Trigonal Zr2Se3Te from first principles

This crystal was modelled from Hf2Se3Te (P-3m1; itself made from HfSe2 by substitution) by replacing Hf by Zr.

Method
PBE+D3(BJ): plane-wave DFT (VASP), gave the structure
rSCAN: meta-GGA DFT (VASP), at the PBE+D3(BJ) geometry

Computing times, on virtual CPUs of a shared server
Method | k-points | One run
PBE+D3(BJ) (VASP) | 10×10×1 | 3.4 min on 2 CPUs
rSCAN (VASP) | 10×10×1 | 26 min on 4 CPUs
One run is the wall time to compute the 12-atom cell from scratch, at fixed geometry with those k-points, plus any analysis of its bands, orbitals and charges, which differs between methods.

The density of states is a broadened average over interpolated bands, and can be 20% or more from the value at the Fermi level itself.

Structure
The crystal is trigonal (P-3m1). Its primitive cell in extended XYZ format, in Å:
12
Lattice="3.7613 0 0 -1.8806 3.2574 0 0 0 24.7227" pbc="T T T"
Se 1.881 1.086 23.134
Se 0 2.172 20.3
Se 1.881 1.086 4.422
Se 0 2.172 1.589
Se 0 2.172 7.606
Se 1.881 1.086 17.117
Te 1.881 1.086 10.481
Te 0 2.172 14.242
Zr 0 0 18.716
Zr 0 0 0
Zr 0 0 6.007
Zr 0 0 12.361

Properties
Method | Formation energy (eV/atom) | Volume per atom (Å³) | Density of states within 0.4 eV of E_F (states/eV per atom)
PBE+D3(BJ) | −1.224 | 25.24 | 0.24
rSCAN | n/a | n/a | 0.19

It has no band gap in PBE+D3(BJ), and the states at the Fermi level are mainly Zr d and Te p.